Crystal record: FeRh4ZnSnPb (I-4m2)

This crystal was derived from FeRh4ZnIn2 (P4/mmm) by replacing In by Pb, then replacing 50% of the Pb by Sn in an ordered pattern.

How was it computed?
Structure relaxed by PBEsol in a DFT program. Also run on that structure: the hybrid HSE06. Relaxed separately: the machine-learned potential MACE-MPA-0 and r2SCAN.

Computing times, on virtual CPUs of a shared AMD EPYC server
Method | k-points | One run
PBEsol | 6×6×6 | 3.3 min on 1 CPU
r2SCAN | 6×6×6 | 2.3 min on 2 CPUs
HSE06 | 6×6×6 | 5.5 min on 16 CPUs
MACE-MPA-0 | n/a | under 1 s on 1 CPU
PBEsol+DMFT (w2dynamics) | 6×6×6 | not given
One run is the wall time to compute the 16-atom cell from scratch, at fixed geometry with those k-points, plus any analysis of its bands, orbitals and charges, which differs between methods. DMFT's k-points and times are for primitive cells, which can have fewer atoms, and one run covers its bands and all the iterations of its loop.

HSE06 tends to make a metal's bands too wide and its moments too large, so a GGA is often nearer to measurement. The density of states is a broadened average over interpolated bands, and can be 20% or more from the value at the Fermi level itself. Bulk FeRh4ZnSnPb was computed with parallel spins. At its relaxed geometry under PBEsol, one antiparallel start ends about 25 meV per magnetic atom higher, and no other order was tried.

Where are the atoms?
Tetragonal, I-4m2 (No. 119), with a = 5.924 Å, c = 13.757 Å
Fe 4e (0, 0, 0.2503)
Zn 4f (0, 1/2, 0.0004)
Rh 16j (0.256, 0.250, 0.1265)
Pb 2a (0, 0, 0), 2c (0, 1/2, 1/4)
Sn 2b (0, 0, 1/2), 2d (1/2, 0, 1/4)

What does the calculation predict?
Property | PBEsol | HSE06 | MACE-MPA-0 | r2SCAN
Formation energy (eV/atom) | −0.203 | n/a | −0.234 | −0.274
Spin moment per atom (μB) | 0.49 | 0.54 | n/a | 0.52
Volume per atom (Å³) | 15.09 | n/a | 15.78 | 15.36
Bulk modulus (GPa) | n/a | n/a | 160 | n/a
Density of states within 0.4 eV of E_F (states/eV per atom) | 0.68 | 0.29 | n/a | 0.47

It has no band gap in PBEsol, and the states at the Fermi level are mainly Rh d and Fe d. It has none in HSE06 either. Dynamical mean-field theory (PBEsol+DMFT in w2dynamics; U = 6.6 eV and J = 0.82 eV on Fe d; U = 4.5 eV and J = 0.67 eV on Rh d) describes the paramagnet at 600 K. Such results depend on U and J. The paramagnet is a bad metal, in which d electrons of Fe scatter too strongly to form quasiparticles, so it has no mass enhancement. It has unscreened d moments of up to 2.9 μB.

What is known of its stability?
At 0 K, PBEsol finds no imaginary vibration at the zone centre.